Orthorhombic YCo4Ni from first principles

YCo4Ni was derived from YNi5 (P6/mmm) by replacing 80% of the Ni by Co in an ordered pattern.

How was it computed?
The geometry is from PBEsol (Quantum ESPRESSO, 45 Ry cutoff) under symmetry constraints. Values from the machine-learned potential MACE-MPA-0 follow a separate relaxation.

Computing times, on virtual CPUs of a shared server
Method | k-points | One run
PBEsol (Quantum ESPRESSO) | 9×9×9 | 1.7 min on 16 CPUs
MACE-MPA-0 | n/a | under 1 s on 1 CPU
One run is the wall time to compute the 6-atom cell from scratch, at fixed geometry with those k-points, plus any analysis of its bands, orbitals and charges, which differs between methods.

The density of states is a broadened average over interpolated bands, and can be 20% or more from the value at the Fermi level itself. The spins were started parallel, and another order may lie lower.

Where are the atoms?
The crystal is orthorhombic (Cmmm). Its primitive cell in extended XYZ format, in Å:
6
Lattice="-2.5313 -4.1953 0 4.8989 0.0945 0 0 0 3.8842" pbc="T T T"
Co 2.449 0.047 1.942
Co 2.491 -1.296 0
Co -0.123 -2.805 0
Co -1.266 -2.098 1.942
Ni 1.184 -2.05 1.942
Y 0 0 0

What is known of its stability?
At 0 K, MACE-MPA-0 finds no imaginary vibration in a supercell of 48 atoms. Its PBEsol energy of mixing from YNi5 and YCo5 in the P6/mmm structure is +8 meV/atom.

What does the calculation predict?
Formation energy (eV/atom): PBEsol gives −0.118, MACE-MPA-0 gives −0.130
Spin moment per atom (μB): PBEsol gives 1.01
Volume per atom (Å³): PBEsol gives 13.15, MACE-MPA-0 gives 13.86
Bulk modulus (GPa): MACE-MPA-0 gives 148
Density of states within 0.4 eV of E_F (states/eV per atom): PBEsol gives 1.29

It has no band gap in PBEsol, and the states at the Fermi level are mainly Co d.